Relaxed structures: PtPdTe3S

In a sheet of PtPdTe3S, one Pt atom in 4 was replaced by Ni, Cu or Au. All runs used one cell of 24 atoms, in which the atoms and the in-plane lattice relaxed.

A sheet of PtPdTe3S, relaxed in r2SCAN+rVV10 (our DFT code):
24
Lattice="7.8389 0 0 -3.9195 6.7887 0 0 0 21.0618" pbc="T T F"
S 0 2.263 6.579
S 3.919 2.263 6.579
S -1.96 5.657 6.579
S 1.96 5.657 6.579
Pd 0 0 7.704
Pd 3.919 0 7.704
Pd -1.96 3.394 7.704
Pd 1.96 3.394 7.704
Te 1.96 1.131 9.029
Te 5.879 1.131 9.029
Te 0 4.526 9.029
Te 3.919 4.526 9.029
Te 0 2.263 11.654
Te 3.919 2.263 11.654
Te -1.96 5.657 11.654
Te 1.96 5.657 11.654
Pt 0 0 13.055
Pt 3.919 0 13.055
Pt -1.96 3.394 13.055
Pt 1.96 3.394 13.055
Te 1.96 1.131 14.507
Te 5.879 1.131 14.507
Te 0 4.526 14.507
Te 3.919 4.526 14.507

A sheet of PtPdTe3S, relaxed in rVV10 (VASP):
24
Lattice="8.0016 0 0 -4.0008 6.9296 0 0 0 21.0618" pbc="T T F"
S 0 2.31 6.488
S 4.001 2.31 6.488
S -2 5.775 6.488
S 2 5.775 6.488
Pd 0 0 7.619
Pd 4.001 0 7.619
Pd -2 3.465 7.619
Pd 2 3.465 7.619
Te 2 1.155 8.978
Te 6.001 1.155 8.978
Te 0 4.62 8.978
Te 4.001 4.62 8.978
Te 0 2.31 11.69
Te 4.001 2.31 11.69
Te -2 5.775 11.69
Te 2 5.775 11.69
Pt 0 0 13.132
Pt 4.001 0 13.132
Pt -2 3.465 13.132
Pt 2 3.465 13.132
Te 2 1.155 14.62
Te 6.001 1.155 14.62
Te 0 4.62 14.62
Te 4.001 4.62 14.62

A sheet of PtPdTe3S, relaxed in LDA (our DFT code):
24
Lattice="7.7962 0 0 -3.8981 6.7517 0 0 0 21.0618" pbc="T T F"
S 0 2.251 6.749
S 3.898 2.251 6.749
S -1.949 5.626 6.749
S 1.949 5.626 6.749
Pd 0 0 7.807
Pd 3.898 0 7.807
Pd -1.949 3.376 7.807
Pd 1.949 3.376 7.807
Te 1.949 1.125 9.1
Te 5.847 1.125 9.1
Te 0 4.501 9.1
Te 3.898 4.501 9.1
Te 0 2.251 11.56
Te 3.898 2.251 11.56
Te -1.949 5.626 11.56
Te 1.949 5.626 11.56
Pt 0 0 12.944
Pt 3.898 0 12.944
Pt -1.949 3.376 12.944
Pt 1.949 3.376 12.944
Te 1.949 1.125 14.369
Te 5.847 1.125 14.369
Te 0 4.501 14.369
Te 3.898 4.501 14.369

A sheet of PtPdTe3S, relaxed in SCAN+rVV10 (VASP):
24
Lattice="7.822 0 0 -3.911 6.7741 0 0 0 21.0618" pbc="T T F"
S 0 2.258 6.676
S 3.911 2.258 6.676
S -1.956 5.645 6.676
S 1.956 5.645 6.676
Pd 0 0 7.799
Pd 3.911 0 7.799
Pd -1.956 3.387 7.799
Pd 1.956 3.387 7.799
Te 1.956 1.129 9.092
Te 5.867 1.129 9.092
Te 0 4.516 9.092
Te 3.911 4.516 9.092
Te 0 2.258 11.601
Te 3.911 2.258 11.601
Te -1.956 5.645 11.601
Te 1.956 5.645 11.601
Pt 0 0 12.974
Pt 3.911 0 12.974
Pt -1.956 3.387 12.974
Pt 1.956 3.387 12.974
Te 1.956 1.129 14.386
Te 5.867 1.129 14.386
Te 0 4.516 14.386
Te 3.911 4.516 14.386

Ni substituting for Pt in a sheet of PtPdTe3S, 1 in 4, relaxed in r2SCAN+rVV10 (our DFT code):
24
Lattice="7.786 0 0 -3.893 6.7429 0 0 0 21.0618" pbc="T T F"
S 3.893 2.248 6.568
S 0 2.258 6.565
S -1.938 5.614 6.565
S 1.938 5.614 6.565
Pd 0 0 7.684
Pd -1.942 3.374 7.702
Pd 1.942 3.374 7.702
Pd 0 6.737 7.702
Te 1.942 1.121 9.025
Te 5.844 1.121 9.025
Te 3.893 4.501 9.025
Te 0 4.495 9.085
Te 0 2.179 11.691
Te 3.893 2.248 11.651
Te -2.006 5.653 11.691
Te 2.006 5.653 11.691
Ni 0 0 13.071
Pt -1.945 3.373 13.054
Pt 1.945 3.373 13.054
Pt 0 6.741 13.054
Te 1.892 1.092 14.479
Te 5.894 1.092 14.479
Te 0 4.495 14.509
Te 3.893 4.558 14.479

Ni substituting for Pt in a sheet of PtPdTe3S, 1 in 4, relaxed in rVV10 (VASP):
24
Lattice="7.9476 0 0 -3.9738 6.8829 0 0 0 21.0618" pbc="T T F"
S 0 2.304 6.475
S 3.974 2.294 6.475
S -1.978 5.731 6.475
S 1.978 5.731 6.475
Pd 0 0 7.602
Pd -1.983 3.444 7.619
Pd 1.983 3.444 7.619
Pd 0 6.878 7.619
Te 1.982 1.144 8.978
Te 5.966 1.144 8.978
Te 0 4.589 9.034
Te 3.974 4.594 8.978
Te 0 2.223 11.727
Te 3.974 2.294 11.69
Te -2.049 5.771 11.727
Te 2.049 5.771 11.727
Ni 0 0 13.142
Pt -1.985 3.443 13.13
Pt 1.985 3.443 13.13
Pt 0 6.88 13.13
Te 1.926 1.112 14.588
Te 6.021 1.112 14.588
Te 0 4.589 14.62
Te 3.974 4.659 14.588

Ni substituting for Pt in a sheet of PtPdTe3S, 1 in 4, relaxed in LDA (our DFT code):
24
Lattice="7.7361 0 0 -3.868 6.6996 0 0 0 21.0618" pbc="T T F"
S 0 2.244 6.73
S 3.868 2.233 6.735
S -1.925 5.578 6.73
S 1.925 5.578 6.73
Pd 0 0 7.784
Pd -1.928 3.353 7.804
Pd 1.928 3.353 7.804
Pd 0 6.693 7.804
Te 1.929 1.114 9.098
Te 5.807 1.114 9.098
Te 3.868 4.473 9.098
Te 0 4.466 9.161
Te 0 2.159 11.6
Te 3.868 2.233 11.564
Te -1.998 5.62 11.6
Te 1.998 5.62 11.6
Ni 0 0 12.941
Pt -1.931 3.351 12.949
Pt 1.931 3.351 12.949
Pt 0 6.697 12.949
Te 1.855 1.071 14.334
Te 5.881 1.071 14.334
Te 3.868 4.558 14.334
Te 0 4.466 14.381

Ni substituting for Pt in a sheet of PtPdTe3S, 1 in 4, relaxed in SCAN+rVV10 (VASP):
24
Lattice="7.7644 0 0 -3.8822 6.7242 0 0 0 21.0618" pbc="T T F"
S 3.882 2.241 6.651
S 0 2.251 6.65
S -1.933 5.599 6.65
S 1.933 5.599 6.65
Pd 0 0 7.769
Pd -1.937 3.365 7.786
Pd 1.937 3.365 7.786
Pd 0 6.719 7.786
Te 1.937 1.118 9.081
Te 5.828 1.118 9.081
Te 0 4.483 9.141
Te 3.882 4.488 9.081
Te 0 2.181 11.639
Te 3.882 2.241 11.609
Te -1.994 5.634 11.639
Te 1.994 5.634 11.639
Ni 0 0 12.996
Pt -1.939 3.363 12.983
Pt 1.939 3.363 12.983
Pt 0 6.722 12.983
Te 1.891 1.092 14.377
Te 5.874 1.092 14.377
Te 0 4.483 14.4
Te 3.882 4.541 14.377

Cu substituting for Pt in a sheet of PtPdTe3S, 1 in 4, relaxed in r2SCAN+rVV10 (our DFT code):
24
Lattice="7.8066 0 0 -3.9033 6.7607 0 0 0 21.0618" pbc="T T F"
S 0 2.274 6.592
S 3.903 2.254 6.576
S -1.934 5.624 6.592
S 1.934 5.624 6.592
Pd 0 0 7.691
Pd -1.951 3.381 7.712
Pd 1.951 3.381 7.712
Pd 0 6.76 7.712
Te 1.946 1.124 9.024
Te 5.86 1.124 9.024
Te 3.903 4.513 9.024
Te 0 4.507 9.115
Te 0 2.232 11.635
Te 3.903 2.254 11.624
Te -1.971 5.645 11.635
Te 1.971 5.645 11.635
Pt 3.903 0 13.026
Pt -1.952 3.38 13.026
Pt 1.952 3.38 13.026
Cu 0 0 13.137
Te 1.986 1.147 14.511
Te 5.82 1.147 14.511
Te 0 4.507 14.469
Te 3.903 4.467 14.511

Cu substituting for Pt in a sheet of PtPdTe3S, 1 in 4, relaxed in rVV10 (VASP):
24
Lattice="7.9692 0 0 -3.9846 6.9015 0 0 0 21.0618" pbc="T T F"
S 0 2.323 6.503
S 3.985 2.301 6.482
S -1.973 5.74 6.503
S 1.973 5.74 6.503
Pd 0 0 7.609
Pd -1.991 3.452 7.63
Pd 1.991 3.452 7.63
Pd 0 6.9 7.63
Te 1.987 1.147 8.978
Te 5.982 1.147 8.978
Te 3.985 4.607 8.978
Te 0 4.601 9.07
Te 0 2.277 11.669
Te 3.985 2.301 11.658
Te -2.013 5.763 11.669
Te 2.013 5.763 11.669
Pt 3.985 0 13.098
Pt -1.992 3.451 13.098
Pt 1.992 3.451 13.098
Cu 0 0 13.22
Te 2.029 1.171 14.622
Te 5.94 1.171 14.622
Te 0 4.601 14.576
Te 3.985 4.559 14.622

Cu substituting for Pt in a sheet of PtPdTe3S, 1 in 4, relaxed in LDA (our DFT code):
24
Lattice="7.7525 0 0 -3.8763 6.7139 0 0 0 21.0618" pbc="T T F"
S 3.876 2.238 6.731
S 0 2.26 6.741
S -1.919 5.584 6.741
S 1.919 5.584 6.741
Pd 0 0 7.776
Pd -1.937 3.358 7.799
Pd 1.937 3.358 7.799
Pd 0 6.712 7.799
Te 1.931 1.115 9.087
Te 5.821 1.115 9.087
Te 3.876 4.484 9.087
Te 0 4.476 9.178
Te 3.876 2.238 11.537
Te 0 2.202 11.562
Te -1.969 5.613 11.562
Te 1.969 5.613 11.562
Pt 3.876 0 12.927
Pt -1.938 3.357 12.927
Pt 1.938 3.357 12.927
Cu 0 0 13.051
Te 0 4.476 14.348
Te 1.962 1.133 14.383
Te 5.791 1.133 14.383
Te 3.876 4.449 14.383

Au substituting for Pt in a sheet of PtPdTe3S, 1 in 4, relaxed in r2SCAN+rVV10 (our DFT code):
24
Lattice="7.8584 0 0 -3.9292 6.8055 0 0 0 21.0618" pbc="T T F"
S 0 2.285 6.605
S 3.929 2.269 6.577
S -1.95 5.663 6.605
S 1.95 5.663 6.605
Pd 0 0 7.704
Pd 3.929 0.006 7.713
Pd 1.969 3.4 7.713
Pd 5.889 3.4 7.713
Te 1.963 1.134 9.019
Te 5.895 1.134 9.019
Te 3.929 4.538 9.019
Te 0 4.537 9.081
Te 0 2.316 11.598
Te 3.929 2.269 11.621
Te -1.923 5.647 11.598
Te 1.923 5.647 11.598
Pt 3.929 0.002 13.025
Pt 1.966 3.402 13.025
Pt 5.892 3.402 13.025
Au 0 0 13.133
Te 0 4.537 14.466
Te 2.079 1.2 14.55
Te 5.779 1.2 14.55
Te 3.929 4.405 14.55

Au substituting for Pt in a sheet of PtPdTe3S, 1 in 4, relaxed in rVV10 (VASP):
24
Lattice="8.0204 0 0 -4.0102 6.9458 0 0 0 21.0618" pbc="T T F"
S 0 2.333 6.512
S 4.01 2.315 6.477
S -1.99 5.78 6.512
S 1.99 5.78 6.512
Pd 0 0 7.619
Pd 4.01 0.007 7.624
Pd 2.011 3.47 7.624
Pd 6.01 3.47 7.624
Te 2.005 1.158 8.969
Te 6.015 1.158 8.969
Te 0 4.631 9.02
Te 4.01 4.63 8.969
Te 0 2.366 11.636
Te -1.961 5.763 11.636
Te 1.961 5.763 11.636
Te 4.01 2.315 11.657
Pt 4.01 0.002 13.103
Pt 2.007 3.472 13.103
Pt 6.014 3.472 13.103
Au 0 0 13.222
Te 0 4.631 14.581
Te 2.127 1.228 14.669
Te 5.893 1.228 14.669
Te 4.01 4.49 14.669

Au substituting for Pt in a sheet of PtPdTe3S, 1 in 4, relaxed in LDA (our DFT code):
24
Lattice="7.8089 0 0 -3.9045 6.7627 0 0 0 21.0618" pbc="T T F"
S 3.904 2.254 6.736
S 0 2.27 6.76
S -1.938 5.628 6.76
S 1.938 5.628 6.76
Pd 0 0 7.793
Pd 3.904 0.005 7.803
Pd 1.957 3.379 7.803
Pd 5.852 3.379 7.803
Te 1.95 1.126 9.083
Te 5.859 1.126 9.083
Te 0 4.508 9.138
Te 3.904 4.511 9.083
Te 0 2.292 11.522
Te 3.904 2.254 11.525
Te -1.92 5.617 11.522
Te 1.92 5.617 11.522
Pt 3.904 0.002 12.921
Pt 1.954 3.38 12.921
Pt 5.855 3.38 12.921
Au 0 0 13.055
Te 0 4.508 14.338
Te 2.073 1.197 14.423
Te 5.736 1.197 14.423
Te 3.904 4.369 14.423

Au substituting for Pt in a sheet of PtPdTe3S, 1 in 4, relaxed in SCAN+rVV10 (VASP):
24
Lattice="7.8389 0 0 -3.9195 6.7887 0 0 0 21.0618" pbc="T T F"
S 0 2.278 6.697
S 3.919 2.263 6.667
S -1.947 5.65 6.697
S 1.947 5.65 6.697
Pd 0 0 7.796
Pd 3.919 0.008 7.803
Pd 1.966 3.391 7.803
Pd 5.873 3.391 7.803
Te 1.959 1.131 9.08
Te 5.88 1.131 9.08
Te 0 4.526 9.141
Te 3.919 4.527 9.08
Te 0 2.308 11.554
Te 3.919 2.263 11.565
Te -1.92 5.635 11.554
Te 1.92 5.635 11.554
Pt 3.919 0.002 12.947
Pt 1.961 3.394 12.947
Pt 5.878 3.394 12.947
Au 0 0 13.056
Te 2.075 1.198 14.432
Te 5.764 1.198 14.432
Te 3.919 4.393 14.432
Te 0 4.526 14.353
